HfZr3Pb2As2 (P-6m2)

This crystal was modelled from HfZr3Sb2As2 (P3m1) by replacing Sb by Pb, then rearranging the Zr and Hf atoms into a pattern of space group P-6m2.

We optimised the atoms and lattice with plane-wave r2SCAN in our DFT code, keeping the symmetry. We then ran the hybrid HSE06 (our DFT code) and the hybrid HSEsol+SOC (our DFT code) on the result. For comparison we relaxed it with PBEsol (our DFT code).

Computing times, on virtual CPUs of a shared AMD EPYC server
Method | k-points | One run
r2SCAN (our DFT code) | 9×9×1 | 2.1 min on 1 CPU
r2SCAN (VASP) | 9×9×1 | not given
PBEsol (our DFT code) | 9×9×1 | 67 s on 1 CPU
r2SCAN+rVV10+SOC (our DFT code) | 9×9×1 | 87 s on 6 CPUs
mBEEF (VASP) | 9×9×1 | not given
HSE06 (our DFT code) | 9×9×1 | 79 s on 8 CPUs
HSEsol+SOC (our DFT code) | 9×9×1 | 6.2 min on 16 CPUs
One run is the wall time to compute the 16-atom cell from scratch, at fixed geometry with those k-points, plus any analysis of its bands, orbitals and charges, which differs between methods.

HSE06 tends to make a metal's bands too wide and its moments too large, so a GGA is often nearer to measurement. HSEsol+SOC tends to make a metal's bands too wide and its moments too large, so a GGA is often nearer to measurement. HSEsol is HSE06's screened hybrid on PBEsol in place of PBE. The density of states is a broadened average over interpolated bands, and can be 20% or more from the value at the Fermi level itself. The k-mesh alone can make changes of about 3% in the density of states, so its trend here is hardly resolved.

The crystal is hexagonal (P-6m2). Its primitive cell in POSCAR format:
HfZr3Pb2As2
1.0
3.8406 0 0
-1.9203 3.326 0
0 0 28.5098
As Zr Hf Pb
4 6 2 4
Direct
0.6667 0.3333 0.1967
0.6667 0.3333 0.6971
0.6667 0.3333 0.444
0.6667 0.3333 0.9444
0 0 0.1447
0 0 0.6446
0.3333 0.6667 0.2488
0.3333 0.6667 0.8924
0 0 0.9964
0 0 0.4965
0.3333 0.6667 0.7477
0.3333 0.6667 0.3934
0 0 0.3216
0 0 0.8195
0.3333 0.6667 0.0706
0.3333 0.6667 0.5706

At 0 K, the machine-learned potential PET-OMat-S finds no imaginary vibration in a supercell of 64 atoms.

Property | r2SCAN | HSE06 | PBEsol | HSEsol+SOC
Formation energy (eV/atom) | −0.759 | n/a | −0.681 | n/a
Volume per atom (Å³) | 22.76 | n/a | 22.09 | n/a
Density of states within 0.4 eV of E_F (states/eV per atom) | 0.66 | 0.60 | 0.63 | 0.59

It has no band gap in r2SCAN. It has none in HSE06 or HSEsol+SOC either.